Pt5Au3 (I4/mmm)

This crystal was modelled from Pt (Fm-3m) by replacing 37.5% of the Pt by Au in an ordered pattern.

Method
PBE: plane-wave DFT, gave the structure
PET-OMAD-S: machine-learned potential, relaxed for itself

Computing times, on virtual CPUs of a shared Intel Xeon (Granite Rapids) server
Method | k-points | One run
PBE | 8×8×8 | 88 s on 1 CPU
PET-OMAD-S | n/a | under 1 s on 1 CPU
One run is the wall time to compute the 8-atom cell from scratch, at fixed geometry with those k-points, plus any analysis of its bands, orbitals and charges, which differs between methods.

The density of states is a broadened average over interpolated bands, and can be 20% or more from the value at the Fermi level itself. PBE: This metal's shear constants change too much with the k-mesh or smearing to give.

Structure
data_Pt5Au3
_symmetry_space_group_name_H-M 'I4/mmm'
_symmetry_Int_Tables_number 139
_cell_length_a 5.668
_cell_length_b 5.668
_cell_length_c 8.178
_cell_angle_alpha 90
_cell_angle_beta 90
_cell_angle_gamma 90
loop_
_atom_site_label
_atom_site_fract_x
_atom_site_fract_y
_atom_site_fract_z
Pt1 0.25 0.25 0.25
Au1 0 0.5 0
Au2 0 0 0
Pt2 0 0 0.5

Properties
Property | PBE | PET-OMAD-S
Formation energy (eV/atom) | 0.057 | 0.061
Volume per atom (Å³) | 16.42 | 15.67
Bulk modulus (GPa) | 205 | 231
Density of states within 0.4 eV of E_F (states/eV per atom) | 0.91 | n/a

It has no band gap in PBE, and the states at the Fermi level are mainly Pt d. The force field EAM disagrees on the bulk modulus, giving 143 GPa.

Stability
At 0 K, PBE finds no imaginary vibration at the zone centre. In PBE it is unstable against its elements.